Relaxed structures from a DFT study of interstitial As in HfO2 (Pca21)

They can include metastable forms and reference structures, such as a clean host or a free molecule. Learned potentials proposed many of the starting structures, and made any amorphous part.

A periodic cell (AsHf32O64, charge -3), relaxed in r2SCAN:
97
Lattice="10.4923 0 0 5.2462 -10.0601 0 5.2462 0 -10.1175" pbc="T T T"
Hf 15.881 -8.898 -10.091
Hf 10.661 -3.909 -10.105
Hf 15.952 -3.862 -10.103
Hf 8.001 -1.161 -10.064
Hf 13.228 -1.204 -10.078
Hf 18.773 -6.345 -9.978
O 10.2 -6.768 -9.56
O 6.322 -0.633 -9.161
O 19.533 -9.771 -8.912
O 17.188 -5.264 -8.904
O 11.994 -5.122 -8.854
O 14.561 -4.761 -8.882
O 14.451 -9.834 -8.771
O 9.197 -4.643 -8.806
O 11.784 -0.254 -8.826
O 13.917 -7.038 -8.403
O 11.227 -2.873 -8.28
O 13.849 -2.127 -8.279
O 16.374 -7.956 -8.244
O 5.943 -2.97 -8.163
O 8.548 -2.119 -8.244
O 8.378 -7.078 -7.951
As 11.203 -8.426 -7.765
Hf 15.675 -6.112 -7.68
Hf 18.153 -8.934 -7.555
Hf 10.261 -6.104 -7.565
Hf 7.693 -3.849 -7.559
Hf 13.017 -3.828 -7.586
Hf 10.325 -1.235 -7.563
Hf 5.125 -1.064 -7.586
Hf 13.614 -8.575 -7.235
O 14.41 -4.876 -6.363
O 9.074 -9.927 -6.289
O 6.493 -5.285 -6.32
O 11.75 -5.231 -6.339
O 9.108 -4.849 -6.281
O 11.759 -0.255 -6.32
O 14.492 -10.016 -6.164
O 6.533 -0.536 -6.112
O 14.977 -7.364 -6.006
O 9.828 -2.253 -5.761
O 4.543 -2.239 -5.754
O 7.193 -7.959 -5.696
O 7.263 -2.998 -5.654
O 12.453 -2.907 -5.75
O 12.598 -7.975 -5.473
O 9.868 -7.134 -5.501
Hf 10.797 -8.937 -5.08
Hf 13.293 -6.129 -5.073
Hf 5.476 -3.86 -5.071
Hf 16.002 -8.968 -5.004
Hf 8.091 -6.259 -5.036
Hf 10.684 -3.9 -5.037
Hf 8.046 -1.236 -4.957
Hf 13.351 -1.231 -5.035
O 9.361 -9.884 -3.776
O 6.671 -5.24 -3.802
O 11.936 -5.222 -3.804
O 9.296 -4.84 -3.768
O 14.549 -4.815 -3.819
O 11.975 -0.207 -3.827
O 14.615 -9.882 -3.704
O 6.757 -0.17 -3.677
O 13.86 -7.148 -3.447
O 6.019 -7.867 -3.338
O 8.563 -7.185 -3.167
O 11.238 -2.874 -3.249
O 5.97 -2.849 -3.249
O 3.353 -2.176 -3.19
O 8.602 -2.234 -3.204
O 11.269 -7.895 -3.095
Hf 5.057 -6.239 -2.596
Hf 7.723 -8.909 -2.536
Hf 10.33 -6.228 -2.516
Hf 7.696 -3.899 -2.528
Hf 12.954 -3.875 -2.485
Hf 5.127 -1.161 -2.488
Hf 10.324 -1.227 -2.474
Hf 13.081 -8.756 -2.412
O 14.69 -7.678 -1.368
O 1.206 -0.135 -1.385
O 6.425 -5.244 -1.296
O 11.646 -5.16 -1.32
O 3.851 -4.949 -1.262
O 9.036 -4.872 -1.266
O 9.01 -0.028 -1.257
O 9.069 -9.876 -1.223
O 6.431 -0.176 -1.199
O 7.103 -7.869 -0.773
O 9.772 -7.208 -0.705
O 1.951 -2.86 -0.713
O 7.141 -2.893 -0.724
O 9.777 -2.258 -0.714
O 4.558 -2.209 -0.687
O 12.386 -7.907 -0.532
Hf 5.341 -8.866 -0.084
Hf 7.998 -6.192 -0.045

A periodic cell (AsHf32O64, charge -1), relaxed in r2SCAN:
97
Lattice="10.4923 0 0 5.2462 -10.0601 0 5.2462 0 -10.1175" pbc="T T T"
Hf 13.148 -6.253 -10.098
Hf 18.553 -6.248 -10.102
Hf 10.672 -3.858 -10.078
Hf 15.899 -3.852 -10.096
Hf 8.013 -1.183 -10.082
O 6.317 -0.699 -9.187
O 11.029 -7.142 -9.126
O 19.562 -9.834 -8.939
O 17.169 -5.252 -8.851
O 12.018 -5.002 -8.85
O 11.794 -0.228 -8.871
O 14.447 -9.833 -8.759
O 9.261 -4.812 -8.839
O 14.567 -4.776 -8.845
O 16.382 -7.923 -8.27
O 13.85 -7.03 -8.324
O 11.216 -2.849 -8.263
O 8.576 -2.172 -8.286
O 13.831 -2.138 -8.317
O 8.522 -7.174 -8.225
O 5.914 -2.985 -8.173
As 11.274 -8.459 -7.825
Hf 18.166 -8.93 -7.615
Hf 15.639 -6.102 -7.642
Hf 7.688 -3.846 -7.57
Hf 13.024 -3.821 -7.562
Hf 10.343 -1.223 -7.575
Hf 5.083 -1.127 -7.644
Hf 10.242 -6.113 -7.484
Hf 13.667 -8.593 -7.161
O 11.806 -0.254 -6.355
O 9.114 -9.883 -6.331
O 6.475 -5.263 -6.287
O 11.74 -5.255 -6.3
O 14.39 -4.876 -6.311
O 9.065 -4.834 -6.286
O 6.595 -0.244 -6.341
O 14.564 -10.034 -6.151
O 14.969 -7.371 -5.955
O 7.195 -7.917 -5.76
O 9.811 -2.262 -5.762
O 4.57 -2.192 -5.778
O 7.197 -2.904 -5.729
O 12.45 -2.906 -5.722
O 9.817 -7.107 -5.567
O 12.569 -7.961 -5.434
Hf 10.714 -8.88 -5.056
Hf 13.351 -1.208 -5.074
Hf 16.04 -8.964 -5.008
Hf 8.04 -6.223 -4.997
Hf 13.289 -6.134 -4.988
Hf 5.448 -3.852 -5.047
Hf 10.681 -3.89 -5.012
Hf 8.049 -1.221 -5.013
O 11.947 -0.223 -3.853
O 9.326 -9.89 -3.8
O 6.668 -5.215 -3.76
O 11.92 -5.227 -3.751
O 9.29 -4.844 -3.751
O 14.547 -4.839 -3.786
O 6.688 -0.192 -3.777
O 14.56 -9.87 -3.742
O 5.983 -7.88 -3.313
O 13.828 -7.168 -3.283
O 8.559 -7.201 -3.198
O 5.955 -2.858 -3.249
O 11.209 -2.886 -3.223
O 3.339 -2.181 -3.221
O 8.567 -2.213 -3.249
O 11.177 -7.92 -3.147
Hf 7.734 -8.929 -2.554
Hf 12.97 -8.85 -2.518
Hf 5.056 -6.239 -2.522
Hf 10.287 -6.233 -2.467
Hf 7.697 -3.881 -2.493
Hf 12.951 -3.852 -2.478
Hf 5.095 -1.187 -2.507
Hf 10.301 -1.216 -2.526
O 1.216 -0.189 -1.413
O 14.291 -9.969 -1.293
O 6.45 -0.187 -1.265
O 9.087 -9.886 -1.24
O 6.393 -5.258 -1.228
O 11.679 -5.232 -1.236
O 3.826 -4.885 -1.243
O 9.013 -4.891 -1.234
O 14.832 -7.384 -0.971
O 7.16 -7.955 -0.838
O 9.744 -2.233 -0.756
O 12.348 -7.907 -0.661
O 9.735 -7.211 -0.669
O 1.929 -2.888 -0.696
O 7.126 -2.866 -0.742
O 4.546 -2.192 -0.707
Hf 5.386 -8.968 -0.119
Hf 10.621 -8.902 0
Hf 7.988 -1.173 -0.012

A periodic cell (AsHf32O64, charge +1), relaxed in r2SCAN:
97
Lattice="10.4923 0 0 5.2462 -10.0601 0 5.2462 0 -10.1175" pbc="T T T"
Hf 8.032 -1.156 -10.079
Hf 13.237 -1.154 -10.095
O 19.685 -9.8 -8.865
O 17.126 -5.184 -8.882
O 11.864 -5.136 -8.898
O 9.236 -4.802 -8.872
O 14.51 -4.665 -8.897
O 6.406 -0.253 -8.923
O 14.567 -9.881 -8.815
O 11.878 -0.137 -8.837
O 11.049 -7.643 -8.701
O 8.437 -7.153 -8.286
O 13.741 -6.851 -8.313
O 11.197 -2.866 -8.325
O 8.55 -2.132 -8.28
O 13.757 -2.131 -8.28
O 16.184 -7.903 -8.204
O 5.939 -2.886 -8.245
Hf 15.624 -5.952 -7.667
As 11.686 -8.954 -7.581
Hf 18.196 -8.905 -7.55
Hf 10.243 -6.111 -7.601
Hf 12.941 -3.874 -7.602
Hf 7.699 -3.812 -7.555
Hf 4.978 -1.211 -7.552
Hf 10.363 -1.264 -7.54
Hf 14.158 -8.478 -7.339
O 9.032 -9.944 -6.296
O 11.706 -5.263 -6.35
O 6.476 -5.25 -6.327
O 9.083 -4.871 -6.333
O 14.354 -4.874 -6.346
O 11.737 -0.243 -6.303
O 14.483 -10.018 -6.156
O 6.463 -0.581 -6.121
O 15.041 -7.3 -5.878
O 9.801 -7.241 -5.828
O 12.392 -2.909 -5.778
O 4.478 -2.271 -5.77
O 9.781 -2.285 -5.801
O 12.534 -7.951 -5.68
O 7.178 -7.933 -5.723
O 7.226 -3 -5.682
Hf 10.692 -8.968 -5.082
Hf 8.067 -6.24 -5.054
Hf 13.271 -6.191 -5.041
Hf 5.438 -3.877 -5.039
Hf 10.668 -3.912 -5.048
Hf 8.041 -1.254 -4.997
Hf 13.289 -1.245 -5.036
Hf 16.017 -8.973 -4.926
O 9.32 -9.91 -3.788
O 6.656 -5.264 -3.798
O 11.915 -5.238 -3.795
O 9.29 -4.883 -3.802
O 14.522 -4.855 -3.812
O 11.942 -0.217 -3.776
O 14.561 -9.908 -3.723
O 6.699 -0.192 -3.727
O 11.199 -7.895 -3.25
O 8.595 -7.225 -3.258
O 13.845 -7.215 -3.3
O 5.967 -7.91 -3.214
O 5.947 -2.871 -3.247
O 11.203 -2.883 -3.245
O 3.338 -2.188 -3.213
O 8.592 -2.222 -3.207
Hf 5.062 -6.201 -2.55
Hf 7.739 -8.895 -2.516
Hf 12.944 -8.873 -2.542
Hf 10.32 -6.228 -2.515
Hf 7.688 -3.889 -2.536
Hf 12.946 -3.86 -2.523
Hf 5.091 -1.188 -2.511
Hf 10.319 -1.225 -2.5
O 14.287 -9.891 -1.27
O 6.428 -5.215 -1.285
O 11.701 -5.206 -1.272
O 3.836 -4.821 -1.278
O 9.066 -4.841 -1.286
O 1.22 -0.197 -1.296
O 9.087 -9.854 -1.228
O 6.452 -0.191 -1.246
O 7.135 -7.88 -0.787
O 4.433 -7.213 -0.831
O 12.359 -7.872 -0.703
O 9.75 -7.194 -0.695
O 1.915 -2.824 -0.708
O 7.14 -2.848 -0.737
O 4.518 -2.136 -0.684
O 9.77 -2.138 -0.68
Hf 5.313 -8.906 -0.178
Hf 7.966 -6.179 -0.05
Hf 10.659 -8.898 -0.044
Hf 13.263 -6.186 -0.019
Hf 5.409 -3.843 -0.027
Hf 10.663 -3.811 -0.028

A periodic cell (AsHf32O64, charge +3), relaxed in r2SCAN:
97
Lattice="10.4923 0 0 5.2462 -10.0601 0 5.2462 0 -10.1175" pbc="T T T"
Hf 10.651 -3.855 -10.09
Hf 15.886 -3.931 -10.08
Hf 8.04 -1.201 -10.11
Hf 15.896 -8.878 -10.045
Hf 13.226 -1.226 -10.035
As 10.671 -8.994 -9.233
O 11.844 -5.307 -8.857
O 17.135 -5.249 -8.86
O 14.493 -4.889 -8.851
O 9.227 -4.834 -8.861
O 11.949 -0.18 -8.802
O 6.682 -0.13 -8.786
O 14.564 -9.895 -8.733
O 19.841 -9.98 -8.628
O 8.68 -7.304 -8.398
O 16.465 -7.883 -8.271
O 13.793 -7.261 -8.337
O 5.945 -2.898 -8.307
O 11.202 -2.891 -8.305
O 8.543 -2.166 -8.296
O 13.82 -2.226 -8.25
O 11.199 -8.009 -7.911
Hf 15.553 -6.222 -7.57
Hf 10.266 -6.137 -7.558
Hf 7.693 -3.878 -7.618
Hf 12.937 -3.922 -7.577
Hf 18.166 -8.876 -7.499
Hf 10.344 -1.232 -7.534
Hf 13.127 -8.905 -7.4
Hf 5.073 -1.361 -7.389
O 11.721 -5.266 -6.319
O 6.472 -5.236 -6.347
O 14.336 -4.873 -6.325
O 9.092 -4.849 -6.35
O 6.483 -0.233 -6.293
O 11.681 -0.197 -6.297
O 9.059 -9.889 -6.215
O 14.364 -9.91 -6.121
O 7.146 -7.854 -5.78
O 9.772 -7.195 -5.78
O 15.011 -7.239 -5.795
O 7.118 -2.856 -5.831
O 12.402 -2.871 -5.792
O 9.758 -2.228 -5.774
O 12.464 -7.936 -5.654
O 4.514 -2.215 -5.679
Hf 10.674 -8.888 -5.076
Hf 8.057 -6.197 -5.061
Hf 5.435 -3.902 -5.09
Hf 10.684 -3.891 -5.084
Hf 15.959 -8.886 -5.011
Hf 13.286 -6.223 -5.02
Hf 8.01 -1.269 -5.034
Hf 13.263 -1.191 -4.994
O 17.357 -10.027 -3.85
O 6.648 -5.184 -3.823
O 11.892 -5.23 -3.782
O 9.273 -4.805 -3.8
O 14.46 -4.748 -3.841
O 6.742 -0.2 -3.775
O 9.442 -9.902 -3.724
O 14.795 -9.753 -3.456
O 11.179 -7.868 -3.26
O 8.631 -7.172 -3.315
O 5.957 -2.884 -3.266
O 11.227 -2.848 -3.334
O 5.999 -7.719 -3.224
O 13.88 -7.202 -3.171
O 8.568 -2.177 -3.246
O 3.306 -2.128 -3.169
Hf 7.985 -8.881 -2.553
Hf 5.046 -5.912 -2.582
Hf 12.789 -8.867 -2.508
Hf 10.327 -6.169 -2.532
Hf 7.701 -3.87 -2.513
Hf 12.914 -3.822 -2.522
Hf 5.117 -1.24 -2.472
Hf 10.287 -1.417 -2.399
Hf 15.714 -8.64 -1.612
O 1.211 -0.226 -1.386
O 6.457 -5.15 -1.279
O 11.703 -5.207 -1.261
O 9.071 -4.866 -1.264
O 3.827 -4.728 -1.284
O 9.082 -9.887 -1.172
O 14.166 -9.92 -1.165
O 6.389 -0.16 -1.226
O 7.13 -7.847 -0.888
O 9.749 -7.247 -0.76
O 4.524 -6.998 -0.818
O 12.362 -7.861 -0.71
O 7.115 -2.821 -0.741
O 12.322 -2.818 -0.742
O 4.514 -2.173 -0.664
O 9.718 -2.243 -0.666
Hf 8.015 -6.257 -0.029
Hf 13.271 -6.195 -0.025

A periodic cell (AsHf32O64, charge +5), relaxed in r2SCAN:
97
Lattice="10.4923 0 0 5.2462 -10.0601 0 5.2462 0 -10.1175" pbc="T T T"
Hf 10.675 -8.87 -10.073
Hf 13.161 -5.942 -10.098
Hf 10.667 -3.773 -10.113
As 13.919 -8.702 -9.951
Hf 13.5 -1.252 -10.029
Hf 16.709 -8.822 -9.899
O 15.069 -9.816 -9.07
O 12.635 -9.678 -9.11
O 15.162 -0.204 -8.922
O 17.831 -9.971 -8.758
O 17.176 -5.172 -8.83
O 11.876 -5.138 -8.805
O 14.511 -4.927 -8.845
O 9.295 -4.769 -8.823
O 13.839 -7.427 -8.622
O 8.645 -7.254 -8.469
O 6.091 -2.737 -8.505
O 11.258 -2.714 -8.375
O 11.236 -7.809 -8.253
O 13.924 -2.309 -8.271
O 8.589 -2.111 -8.335
O 16.61 -7.762 -8.145
Hf 10.255 -6.194 -7.578
Hf 15.598 -6.149 -7.556
Hf 7.701 -3.831 -7.579
Hf 12.887 -3.829 -7.505
Hf 10.312 -1.198 -7.497
Hf 5.102 -1.398 -7.371
Hf 12.891 -8.61 -7.171
Hf 18.335 -8.623 -7.2
O 14.233 -9.941 -6.373
O 6.403 -0.069 -6.407
O 9.023 -10.01 -6.269
O 6.4 -5.199 -6.292
O 11.618 -5.214 -6.293
O 9.003 -4.87 -6.28
O 14.298 -4.865 -6.308
O 11.613 -0.082 -6.337
O 14.637 -7.399 -6.104
O 9.445 -7.419 -5.988
O 6.945 -2.735 -5.94
O 12.281 -2.833 -5.806
O 9.669 -2.236 -5.847
O 17.427 -7.782 -5.572
O 12.114 -7.741 -5.595
O 4.398 -2.269 -5.648
Hf 15.752 -8.891 -5.068
Hf 7.965 -1.208 -5.073
Hf 10.517 -8.936 -4.998
Hf 13.227 -6.126 -4.995
Hf 5.373 -3.883 -4.973
Hf 10.575 -3.866 -5.025
Hf 13.184 -1.236 -4.993
Hf 7.988 -6.144 -4.948
O 14.428 -9.896 -3.823
O 11.821 -5.256 -3.765
O 9.261 -4.888 -3.757
O 14.456 -4.844 -3.787
O 6.558 -0.229 -3.844
O 11.767 -0.206 -3.845
O 9.168 -9.889 -3.734
O 6.618 -5.185 -3.741
O 13.859 -7.245 -3.366
O 8.552 -2.212 -3.351
O 11.186 -2.841 -3.304
O 11.137 -7.957 -3.217
O 5.877 -7.901 -3.206
O 8.577 -7.243 -3.25
O 5.938 -2.837 -3.211
O 3.285 -2.156 -3.181
Hf 7.571 -8.928 -2.684
Hf 12.947 -8.928 -2.608
Hf 12.892 -3.867 -2.563
Hf 10.342 -6.261 -2.53
Hf 5.04 -6.202 -2.497
Hf 7.702 -3.81 -2.49
Hf 5.073 -1.167 -2.495
Hf 10.281 -1.168 -2.537
O 9.088 -4.949 -1.264
O 3.843 -4.781 -1.279
O 1.131 -0.17 -1.268
O 8.839 -9.857 -1.218
O 14.31 -9.854 -1.234
O 11.663 -5.271 -1.243
O 6.444 -5.18 -1.237
O 6.497 -0.188 -1.233
O 12.592 -7.707 -0.932
O 9.773 -2.296 -0.857
O 12.354 -2.956 -0.794
O 7.328 -7.836 -0.731
O 4.649 -7.134 -0.702
O 7.2 -2.866 -0.686
O 4.493 -2.136 -0.733
O 9.868 -7.562 -0.569
Hf 13.367 -6.079 -0.009
Hf 10.653 -3.912 -0.015
Hf 2.727 -1.416 -0.012

A periodic cell (AsHf32O64, charge -2, atomic moments summing to 0.8 μB), relaxed in r2SCAN:
97
Lattice="10.4923 0 0 5.2462 -10.0601 0 5.2462 0 -10.1175" pbc="T T T"
Hf 15.878 -8.903 -10.094
Hf 10.669 -3.9 -10.101
Hf 15.941 -3.873 -10.113
Hf 8.007 -1.171 -10.066
Hf 13.22 -1.208 -10.087
Hf 18.808 -6.39 -9.944
O 10.249 -6.931 -9.438
O 6.317 -0.638 -9.158
O 19.534 -9.792 -8.912
O 17.197 -5.276 -8.909
O 14.558 -4.768 -8.878
O 14.446 -9.84 -8.766
O 11.982 -5.139 -8.85
O 9.226 -4.697 -8.794
O 11.78 -0.26 -8.838
O 13.915 -7.042 -8.4
O 11.227 -2.88 -8.282
O 8.561 -2.14 -8.256
O 13.841 -2.136 -8.286
O 16.368 -7.963 -8.239
O 5.93 -2.978 -8.172
O 8.372 -7.075 -7.911
As 11.205 -8.374 -7.827
Hf 15.677 -6.11 -7.679
Hf 18.146 -8.937 -7.55
Hf 7.684 -3.851 -7.572
Hf 13.011 -3.84 -7.59
Hf 10.335 -1.238 -7.565
Hf 5.099 -1.097 -7.61
Hf 10.243 -6.066 -7.495
Hf 13.632 -8.575 -7.225
O 14.409 -4.863 -6.353
O 9.104 -9.899 -6.293
O 6.487 -5.265 -6.313
O 11.745 -5.209 -6.324
O 9.084 -4.815 -6.259
O 6.584 -0.356 -6.255
O 11.778 -0.255 -6.326
O 14.522 -10.006 -6.163
O 14.968 -7.367 -6.01
O 4.579 -2.192 -5.755
O 9.833 -2.238 -5.752
O 7.191 -7.955 -5.688
O 7.226 -2.927 -5.698
O 12.467 -2.897 -5.75
O 12.553 -7.938 -5.527
O 9.873 -7.101 -5.495
Hf 13.295 -6.117 -5.066
Hf 5.471 -3.844 -5.064
Hf 16.011 -8.965 -4.996
Hf 10.766 -8.907 -5.042
Hf 8.073 -6.249 -5.024
Hf 10.69 -3.877 -5.013
Hf 8.048 -1.209 -4.986
Hf 13.355 -1.22 -5.038
O 9.349 -9.874 -3.768
O 6.675 -5.227 -3.799
O 11.943 -5.222 -3.795
O 9.299 -4.835 -3.757
O 14.552 -4.815 -3.802
O 11.969 -0.208 -3.832
O 14.599 -9.877 -3.705
O 6.73 -0.176 -3.733
O 13.867 -7.17 -3.461
O 6.018 -7.87 -3.324
O 8.56 -7.188 -3.171
O 5.97 -2.853 -3.244
O 11.246 -2.879 -3.238
O 3.353 -2.18 -3.199
O 8.593 -2.23 -3.236
O 11.268 -7.903 -3.106
Hf 5.058 -6.239 -2.593
Hf 7.726 -8.911 -2.53
Hf 10.327 -6.225 -2.513
Hf 7.701 -3.894 -2.523
Hf 12.961 -3.883 -2.465
Hf 5.118 -1.169 -2.493
Hf 10.315 -1.238 -2.494
Hf 13.084 -8.756 -2.413
O 1.215 -0.172 -1.396
O 14.694 -7.656 -1.338
O 6.415 -5.261 -1.282
O 11.632 -5.156 -1.327
O 9.027 -4.883 -1.261
O 9.02 -0.023 -1.259
O 9.074 -9.885 -1.219
O 3.856 -4.98 -1.227
O 6.442 -0.174 -1.224
O 7.1 -7.899 -0.764
O 9.768 -7.219 -0.709
O 1.956 -2.875 -0.695
O 7.14 -2.9 -0.724
O 9.768 -2.264 -0.732
O 4.555 -2.215 -0.697
O 12.39 -7.909 -0.525
Hf 5.336 -8.945 -0.118
Hf 7.992 -6.208 -0.044

A periodic cell (AsHf32O64, atomic moments summing to 0.8 μB), relaxed in r2SCAN:
97
Lattice="10.4923 0 0 5.2462 -10.0601 0 5.2462 0 -10.1175" pbc="T T T"
Hf 18.523 -6.189 -10.078
Hf 10.712 -3.851 -10.037
As 10.983 -7.228 -9.218
O 19.782 -9.852 -8.961
O 12.199 -4.858 -8.959
O 14.532 -9.846 -8.904
O 11.906 -0.171 -8.91
O 6.641 -0.127 -8.936
O 17.196 -5.196 -8.845
O 14.666 -4.872 -8.841
O 9.274 -4.724 -8.756
O 13.843 -2.127 -8.366
O 16.418 -7.888 -8.321
O 13.756 -7.189 -8.271
O 5.962 -2.815 -8.322
O 11.205 -2.779 -8.273
O 8.558 -2.094 -8.279
O 8.501 -7.148 -8.209
Hf 18.175 -8.889 -7.624
Hf 15.597 -6.194 -7.569
Hf 7.679 -3.795 -7.591
Hf 5.085 -1.121 -7.639
Hf 10.331 -1.13 -7.612
Hf 12.978 -8.91 -7.541
Hf 13.023 -3.758 -7.539
O 11.135 -7.927 -7.342
Hf 10.119 -6.089 -7.233
O 14.361 -9.852 -6.366
O 9.114 -9.832 -6.397
O 6.52 -0.249 -6.363
O 11.732 -0.167 -6.384
O 6.425 -5.183 -6.312
O 11.687 -5.172 -6.31
O 14.321 -4.828 -6.304
O 8.968 -4.758 -6.198
O 4.515 -2.165 -5.86
O 7.175 -7.881 -5.792
O 15.066 -7.167 -5.764
O 7.137 -2.837 -5.768
O 9.803 -2.132 -5.755
O 12.398 -2.818 -5.729
O 12.604 -8.011 -5.466
O 9.723 -7.081 -5.472
Hf 15.917 -8.88 -5.096
Hf 10.725 -8.833 -5.144
Hf 5.4 -3.813 -5.066
Hf 8.032 -1.158 -5.09
Hf 13.314 -1.136 -5.089
Hf 13.318 -6.191 -5.013
Hf 10.668 -3.808 -5.005
Hf 7.941 -6.198 -4.948
O 14.515 -9.859 -3.864
O 9.306 -9.85 -3.877
O 11.88 -0.2 -3.889
O 6.614 -5.186 -3.759
O 11.92 -5.213 -3.782
O 14.537 -4.821 -3.772
O 6.638 -0.192 -3.835
O 9.271 -4.805 -3.746
O 5.963 -7.889 -3.312
O 5.956 -2.837 -3.273
O 3.343 -2.157 -3.267
O 8.581 -2.19 -3.29
O 11.163 -7.894 -3.208
O 8.531 -7.133 -3.157
O 13.842 -7.146 -3.187
O 11.227 -2.902 -3.211
Hf 10.305 -1.225 -2.661
Hf 7.752 -8.905 -2.613
Hf 12.916 -8.849 -2.608
Hf 5.101 -1.146 -2.566
Hf 5.103 -6.205 -2.535
Hf 10.325 -6.18 -2.531
Hf 12.997 -3.866 -2.494
Hf 7.692 -3.85 -2.514
O 14.296 -9.945 -1.421
O 1.362 -0.401 -1.444
O 9.146 -9.869 -1.324
O 11.726 -5.224 -1.259
O 6.48 -0.161 -1.313
O 6.466 -5.248 -1.243
O 3.873 -4.896 -1.214
O 9.102 -4.782 -1.244
O 7.241 -7.997 -0.897
O 4.566 -7.325 -0.786
O 7.158 -2.811 -0.786
O 12.455 -7.883 -0.71
O 9.826 -7.164 -0.701
O 1.992 -2.912 -0.671
O 4.579 -2.172 -0.723
O 9.841 -2.113 -0.732
Hf 5.418 -9.294 -0.31
Hf 8.017 -1.169 -0.057
Hf 10.679 -8.873 -0.043
Hf 8.098 -6.193 0.001
Hf 10.687 -3.841 -0.006
Hf 2.873 -1.187 -0.038

A periodic cell (AsHf32O64, charge +2, atomic moments summing to 0.8 μB), relaxed in r2SCAN:
97
Lattice="10.4923 0 0 5.2462 -10.0601 0 5.2462 0 -10.1175" pbc="T T T"
Hf 8.047 -1.172 -10.088
Hf 13.227 -1.16 -10.11
O 19.697 -9.837 -8.855
O 11.829 -5.189 -8.898
O 17.126 -5.178 -8.89
O 9.225 -4.802 -8.871
O 14.491 -4.67 -8.912
O 6.414 -0.271 -8.891
O 14.618 -9.897 -8.835
O 11.893 -0.129 -8.842
O 11.019 -7.766 -8.553
O 8.44 -7.156 -8.291
O 13.725 -6.849 -8.279
O 5.919 -2.904 -8.259
O 11.18 -2.889 -8.334
O 13.72 -2.158 -8.287
O 8.546 -2.123 -8.279
O 16.204 -7.871 -8.23
Hf 15.626 -5.903 -7.667
As 11.884 -9.046 -7.573
Hf 10.236 -6.121 -7.599
Hf 12.907 -3.904 -7.604
Hf 7.703 -3.809 -7.566
Hf 4.92 -1.275 -7.586
Hf 18.2 -8.898 -7.546
Hf 10.37 -1.287 -7.532
Hf 14.324 -8.457 -7.389
O 9.044 -9.914 -6.309
O 11.696 -5.255 -6.348
O 6.476 -5.213 -6.326
O 9.074 -4.862 -6.333
O 14.35 -4.855 -6.345
O 11.717 -0.22 -6.298
O 14.438 -9.999 -6.169
O 6.405 -0.43 -6.221
O 15.062 -7.289 -5.872
O 9.793 -7.239 -5.824
O 12.383 -2.891 -5.794
O 9.776 -2.27 -5.788
O 4.486 -2.239 -5.77
O 7.173 -7.921 -5.723
O 12.468 -7.942 -5.681
O 7.186 -2.918 -5.724
Hf 13.267 -6.204 -5.051
Hf 10.646 -8.91 -5.011
Hf 8.054 -6.231 -5.049
Hf 5.429 -3.862 -5.032
Hf 10.668 -3.907 -5.043
Hf 8.049 -1.238 -4.996
Hf 13.283 -1.227 -5.042
Hf 16.019 -8.961 -4.896
O 9.302 -9.906 -3.775
O 6.652 -5.252 -3.805
O 11.913 -5.247 -3.802
O 9.285 -4.88 -3.804
O 14.517 -4.859 -3.816
O 6.684 -0.196 -3.769
O 11.945 -0.211 -3.759
O 14.563 -9.913 -3.723
O 8.594 -7.226 -3.255
O 13.848 -7.227 -3.304
O 5.973 -7.906 -3.189
O 11.188 -7.908 -3.217
O 5.951 -2.872 -3.249
O 11.202 -2.887 -3.243
O 3.337 -2.195 -3.237
O 8.592 -2.213 -3.222
Hf 12.954 -8.887 -2.552
Hf 7.734 -8.886 -2.482
Hf 5.06 -6.197 -2.544
Hf 10.316 -6.215 -2.511
Hf 7.69 -3.885 -2.536
Hf 12.948 -3.865 -2.533
Hf 5.079 -1.202 -2.519
Hf 10.327 -1.227 -2.49
O 14.292 -9.884 -1.266
O 6.445 -5.225 -1.292
O 11.709 -5.214 -1.278
O 3.839 -4.828 -1.283
O 9.079 -4.838 -1.292
O 1.219 -0.199 -1.271
O 6.461 -0.209 -1.272
O 9.096 -9.862 -1.231
O 4.465 -7.202 -0.789
O 7.134 -7.89 -0.725
O 12.381 -7.883 -0.716
O 9.751 -7.199 -0.694
O 7.139 -2.862 -0.736
O 1.914 -2.828 -0.716
O 4.513 -2.152 -0.7
O 9.765 -2.139 -0.678
Hf 5.307 -8.914 -0.143
Hf 10.684 -8.907 -0.077
Hf 7.982 -6.176 -0.046
Hf 13.266 -6.191 -0.021
Hf 5.403 -3.862 -0.036
Hf 10.663 -3.819 -0.05
